Relaxed structures from a DFT study of C on O's site in SnO2 (P42/mnm); C relaxed off the site, like an interstitial beside a vacancy

They can include metastable forms, forms that only their symmetry keeps from distorting, and reference structures, such as a clean host or a free molecule. Many lattices were held, and may come from another functional.

A supercell with the defect (1 C, 47 O and 24 Sn atoms, charge +4), relaxed in r2SCAN:
72
Lattice="9.5296 0 0 0 9.5296 0 0 0 9.6208" pbc="T T T"
Sn 9.5 4.844 0.044
O 6.278 6.173 0.009
O 7.991 7.954 0.012
Sn 4.917 9.479 0.005
Sn 9.241 9.424 0.074
O 3.852 1.016 1.518
O 0.958 3.794 1.536
O 8.64 1.009 1.623
Sn 7.136 2.44 1.608
O 5.548 3.766 1.558
O 3.803 5.669 1.556
O 8.627 5.701 1.641
Sn 2.387 7.188 1.59
O 5.667 8.587 1.646
O 0.91 8.664 1.55
Sn 2.334 2.333 1.701
Sn 7.082 7.075 1.654
Sn 4.743 0.062 3.218
O 6.211 1.487 3.193
O 8.056 3.357 3.207
Sn 4.692 4.743 3.21
Sn 0.04 4.76 3.204
O 1.49 6.222 3.183
O 6.186 6.161 3.233
O 3.272 8.149 3.196
O 8.038 8.08 3.169
Sn 9.504 9.502 3.211
O 1.442 1.405 3.254
O 3.225 3.297 3.261
O 8.628 5.736 4.749
O 8.59 0.953 4.783
Sn 7.131 2.406 4.807
O 0.941 3.829 4.841
O 5.574 3.77 4.842
O 3.806 5.679 4.841
Sn 2.378 7.177 4.804
Sn 7.15 7.172 4.776
O 0.881 8.589 4.813
O 5.68 8.612 4.784
O 3.866 1.027 4.883
Sn 2.301 2.32 4.882
Sn 9.484 4.845 6.335
O 6.29 1.438 6.433
O 8.116 3.326 6.417
Sn 4.837 4.844 6.406
O 1.457 6.245 6.438
O 6.311 6.196 6.366
O 8.087 8.036 6.435
O 3.271 8.157 6.412
Sn 4.839 9.511 6.405
Sn 9.43 9.526 6.359
O 1.456 1.388 6.502
O 3.051 3.585 6.806
C 2.458 3.737 7.949
O 3.971 0.921 8.044
Sn 7.159 2.424 8.012
O 1.164 3.89 7.975
O 5.683 3.856 8.005
O 8.658 5.653 8.008
O 3.972 5.84 8
Sn 7.137 7.074 7.994
Sn 2.43 7.161 8.003
O 5.732 8.548 8.001
O 8.666 0.96 8.053
O 1.007 8.754 8.081
Sn 2.047 1.082 8.446
O 3.06 3.584 9.084
O 6.326 1.428 9.619
O 8.118 3.34 9.605
Sn 4.811 4.827 9.594
O 1.471 6.242 9.586
O 3.263 8.2 9.602

A supercell with the defect (1 C, 127 O and 64 Sn atoms, charge +4), relaxed in r2SCAN:
192
Lattice="-9.5296 -9.5296 0 9.5296 -9.5296 0 0 -9.5296 12.8278" pbc="T T T"
Sn -4.751 -14.297 0.011
O -3.26 -12.859 0.007
O 7.991 -11.072 0.009
O -1.441 -11.015 0.005
O 3.309 -10.971 0.016
Sn -4.623 -9.595 0
Sn 0.001 -9.517 0.004
Sn 4.776 -9.513 0.008
O 1.465 -8.068 0.003
O 6.299 -8.09 0.008
O -1.485 -6.19 0.001
O 3.316 -6.207 0.005
Sn -0.004 -4.757 0
O -3.288 -3.312 0.011
Sn -0.021 -14.228 0.06
Sn 9.269 -9.636 0.083
O -5.701 -8.546 1.508
O -0.884 -18.066 1.635
Sn -2.389 -16.637 1.622
O 0.955 -15.28 1.551
O -3.831 -15.202 1.609
O 3.797 -13.432 1.565
O -5.674 -13.328 1.59
Sn -7.145 -11.89 1.599
Sn -2.37 -11.918 1.622
Sn 2.384 -11.905 1.605
O -3.852 -10.465 1.639
O 0.913 -10.473 1.594
O 5.697 -10.459 1.603
O -8.606 -10.381 1.572
O -0.935 -8.605 1.597
O 3.866 -8.583 1.604
Sn -2.38 -7.14 1.6
Sn 2.383 -7.141 1.603
O -3.953 -5.763 1.55
O 0.927 -5.672 1.594
O -0.929 -3.824 1.599
Sn 2.34 -16.728 1.699
O -0.901 -13.38 1.654
Sn 7.099 -11.958 1.652
O -3.287 -17.6 3.208
O 3.273 -15.768 3.211
O -1.437 -15.746 3.216
Sn -4.781 -14.284 3.215
Sn 4.737 -14.317 3.207
O 1.48 -12.873 3.196
O 6.194 -12.87 3.225
O -8.08 -12.799 3.192
O -3.309 -12.849 3.204
O -1.464 -10.992 3.211
O 3.32 -11 3.201
O 8.055 -10.987 3.2
O -6.253 -10.929 3.19
Sn -4.772 -9.51 3.229
Sn -0.001 -9.53 3.192
Sn 4.769 -9.523 3.207
O -3.333 -8.058 3.188
O 1.461 -8.074 3.199
O -1.489 -6.194 3.193
O 3.302 -6.207 3.203
Sn 0.001 -4.753 3.192
Sn -0.019 -19.077 3.259
O 1.444 -17.632 3.253
Sn 0.013 -14.298 3.259
O 0.917 -19.99 4.834
O -0.93 -18.125 4.834
O 3.836 -18.121 4.82
Sn -2.391 -16.668 4.826
O -3.867 -15.228 4.822
O 0.924 -15.234 4.835
O 5.663 -15.236 4.805
O -5.703 -13.367 4.819
O -0.924 -13.366 4.831
O 3.827 -13.381 4.807
O 8.608 -13.355 4.792
Sn -7.146 -11.903 4.814
Sn -2.404 -11.927 4.808
Sn 2.388 -11.912 4.811
Sn 7.135 -11.912 4.824
O -3.855 -10.459 4.812
O 0.922 -10.47 4.785
O 5.683 -10.451 4.812
O -0.932 -8.6 4.785
O 3.84 -8.589 4.807
Sn -2.388 -7.142 4.803
Sn 2.382 -7.144 4.799
O 0.93 -5.689 4.788
Sn 2.38 -16.68 4.871
O -1.467 -20.509 6.417
Sn -0.008 -19.056 6.439
Sn 4.773 -19.055 6.426
Sn -4.778 -19.036 6.406
O -3.324 -17.593 6.43
O 1.456 -17.607 6.449
O -1.485 -15.73 6.436
O 3.306 -15.74 6.443
Sn -4.796 -14.313 6.426
Sn -0.002 -14.288 6.438
Sn 4.76 -14.288 6.416
O -8.058 -12.85 6.421
O -3.325 -12.859 6.426
O 1.465 -12.834 6.418
O 6.218 -12.841 6.417
O -6.215 -10.987 6.42
O -1.472 -10.983 6.394
O 3.293 -10.954 6.424
Sn -0.014 -9.55 6.366
O -3.299 -8.069 6.41
O 1.439 -8.1 6.394
O -1.443 -6.214 6.404
Sn 0.014 -4.766 6.372
O -6.266 -15.769 6.465
O -0.92 -22.894 7.962
Sn -2.384 -21.436 8.007
Sn 2.381 -21.429 8.017
O -3.854 -19.988 7.997
O 0.915 -19.993 8.032
O -0.938 -18.134 8.035
O 3.864 -18.113 8.028
Sn -7.236 -16.759 8.01
Sn -2.391 -16.678 8.028
Sn 2.386 -16.671 8.046
Sn 7.151 -16.658 8.002
O -8.586 -15.242 8.037
O 0.927 -15.208 8.037
O 5.707 -15.212 8.019
O -0.916 -13.344 8.029
O 3.855 -13.346 8.036
Sn -2.372 -11.9 7.984
Sn 2.382 -11.904 8.016
O 0.904 -10.453 8.003
O -3.821 -10.446 8.029
O -0.918 -8.579 7.977
O -5.688 -18.072 8.084
O -3.937 -15.281 8.071
O -5.722 -13.405 8.055
Sn -0.028 -23.764 9.538
Sn -0.091 -9.546 9.545
O -3.258 -22.398 9.62
O 1.479 -22.387 9.644
O -1.431 -20.55 9.62
O 3.308 -20.491 9.607
Sn -4.702 -19.098 9.605
Sn 0 -19.049 9.626
Sn 4.779 -19.038 9.623
O -3.3 -17.611 9.641
O 1.465 -17.599 9.64
O 6.285 -17.607 9.628
O 8.157 -15.772 9.638
O -1.482 -15.723 9.621
O 3.318 -15.738 9.64
Sn -0.003 -14.287 9.628
Sn 4.784 -14.302 9.616
Sn -4.698 -14.212 9.629
O -3.268 -12.821 9.588
O 1.437 -12.793 9.637
O -1.462 -10.993 9.643
O 3.277 -10.936 9.646
O -8.069 -17.677 9.68
O -6.47 -15.496 10.037
C 2.472 -24.874 11.175
O 1.176 -24.729 11.201
O -0.862 -22.968 11.219
O 3.926 -22.769 11.216
Sn -2.339 -21.476 11.221
Sn 2.398 -21.368 11.221
O -3.801 -20.041 11.207
O 0.911 -19.982 11.231
O 5.7 -19.982 11.229
O -5.578 -18.155 11.24
O -0.926 -18.133 11.229
O 3.871 -18.114 11.233
Sn -2.363 -16.667 11.222
Sn 2.388 -16.667 11.236
Sn 7.153 -16.65 11.226
O -3.851 -15.205 11.217
O 0.931 -15.195 11.231
O 5.717 -15.208 11.233
O 3.891 -13.36 11.231
O -0.928 -13.347 11.227
Sn 2.426 -11.977 11.221
Sn -2.423 -11.943 11.208
O 8.669 -18.116 11.257
O 1.014 -10.323 11.273
Sn -7.498 -17.996 11.623
O 3.071 -25.04 12.315
O -1.369 -25.292 12.815
O 1.488 -22.398 12.803
O -6.264 -20.41 12.796
O -3.281 -17.609 12.818
Sn -4.712 -14.226 12.804
O 1.438 -12.782 12.821

A supercell with the defect (1 C, 47 O and 24 Sn atoms, charge +4), relaxed in HSE06:
72
Lattice="9.5124 0 0 0 9.5124 0 0 0 9.5805" pbc="T T T"
O 6.31 1.432 0.006
O 6.269 6.167 0.016
O 7.985 7.931 0.021
Sn 4.911 9.459 0.013
Sn 9.488 4.832 0.053
Sn 9.225 9.398 0.083
O 3.839 1.01 1.521
O 0.964 3.781 1.536
O 8.62 0.994 1.623
Sn 7.126 2.433 1.609
O 5.549 3.767 1.559
O 3.801 5.653 1.558
O 8.614 5.68 1.642
Sn 2.387 7.171 1.592
O 5.665 8.575 1.645
O 0.912 8.65 1.551
Sn 2.331 2.324 1.708
Sn 7.073 7.058 1.656
Sn 4.739 0.06 3.212
O 1.435 1.404 3.249
O 6.199 1.487 3.188
O 8.051 3.341 3.201
Sn 0.044 4.748 3.199
Sn 4.687 4.733 3.205
O 1.49 6.21 3.178
O 6.177 6.152 3.227
O 3.272 8.129 3.191
O 8.029 8.056 3.164
Sn 9.487 9.48 3.206
O 3.226 3.284 3.258
O 8.615 5.718 4.738
O 8.574 0.942 4.773
Sn 7.122 2.399 4.794
O 0.946 3.82 4.829
O 5.576 3.771 4.83
O 3.805 5.666 4.828
Sn 2.378 7.162 4.792
Sn 7.142 7.156 4.763
O 0.884 8.574 4.801
O 5.677 8.599 4.772
O 3.857 1.018 4.869
Sn 2.297 2.31 4.868
Sn 9.472 4.835 6.316
O 6.301 6.19 6.349
Sn 9.416 9.506 6.342
O 6.277 1.441 6.414
O 8.108 3.315 6.398
Sn 4.836 4.837 6.387
O 1.457 6.237 6.419
O 8.08 8.017 6.416
O 3.274 8.132 6.392
Sn 4.836 9.49 6.384
O 1.457 1.382 6.482
O 3.053 3.579 6.787
C 2.463 3.732 7.923
O 1.177 3.889 7.95
O 3.959 0.897 8.018
O 8.654 0.949 8.031
Sn 7.15 2.419 7.987
O 5.68 3.854 7.979
O 8.647 5.635 7.983
O 3.967 5.824 7.974
Sn 2.432 7.146 7.979
Sn 7.129 7.061 7.968
O 5.732 8.537 7.976
O 1.016 8.746 8.061
Sn 2.046 1.08 8.415
O 3.063 3.578 9.05
O 8.11 3.328 9.573
Sn 4.809 4.82 9.562
O 1.469 6.232 9.555
O 3.268 8.171 9.573

A supercell with the defect (1 C, 47 O and 24 Sn atoms, charge +4), relaxed in PBEsol:
72
Lattice="9.5435 0 0 0 9.5435 0 0 0 9.6478" pbc="T T T"
O 6.362 1.415 0.008
O 6.303 6.165 0.017
O 7.995 7.964 0.021
Sn 4.934 9.489 0.011
Sn 9.52 4.848 0.052
Sn 9.246 9.439 0.083
O 3.869 1.016 1.528
O 0.958 3.793 1.549
O 8.673 1.024 1.638
Sn 7.15 2.445 1.622
O 5.542 3.757 1.571
O 3.819 5.682 1.568
Sn 2.394 7.201 1.6
O 0.916 8.686 1.558
Sn 2.342 2.332 1.714
O 8.656 5.712 1.654
Sn 7.093 7.076 1.668
O 5.667 8.589 1.659
Sn 4.751 0.063 3.235
O 6.232 1.483 3.209
O 8.063 3.366 3.226
Sn 4.699 4.748 3.227
Sn 0.049 4.763 3.22
O 1.504 6.229 3.197
O 8.044 8.093 3.182
O 3.272 8.164 3.213
Sn 9.523 9.513 3.227
O 1.461 1.397 3.275
O 3.226 3.302 3.281
O 6.206 6.161 3.254
O 8.617 0.958 4.803
Sn 7.145 2.407 4.829
O 8.655 5.747 4.768
Sn 2.384 7.186 4.825
Sn 7.168 7.182 4.797
O 0.877 8.595 4.834
O 5.683 8.617 4.804
O 3.887 1.031 4.907
Sn 2.309 2.318 4.907
O 0.943 3.829 4.862
O 5.572 3.763 4.864
O 3.818 5.686 4.863
O 8.125 3.331 6.441
Sn 4.846 4.845 6.433
Sn 9.502 4.849 6.36
O 6.336 6.191 6.389
O 3.266 8.175 6.439
Sn 4.852 9.519 6.431
Sn 9.449 9.541 6.386
O 1.47 1.385 6.534
O 6.32 1.427 6.46
O 1.47 6.248 6.462
O 8.097 8.048 6.463
O 3.051 3.592 6.836
Sn 7.174 2.428 8.043
C 2.457 3.735 7.982
O 1.158 3.885 8.008
O 5.687 3.853 8.035
O 8.683 5.662 8.038
O 3.994 5.853 8.032
Sn 7.148 7.076 8.024
Sn 2.436 7.165 8.032
O 5.737 8.548 8.031
O 4.004 0.938 8.074
O 8.708 0.982 8.087
O 1.001 8.759 8.112
Sn 2.067 1.058 8.483
O 3.059 3.583 9.121
O 8.124 3.349 9.643
Sn 4.818 4.826 9.63
O 1.485 6.246 9.623
O 3.249 8.236 9.629
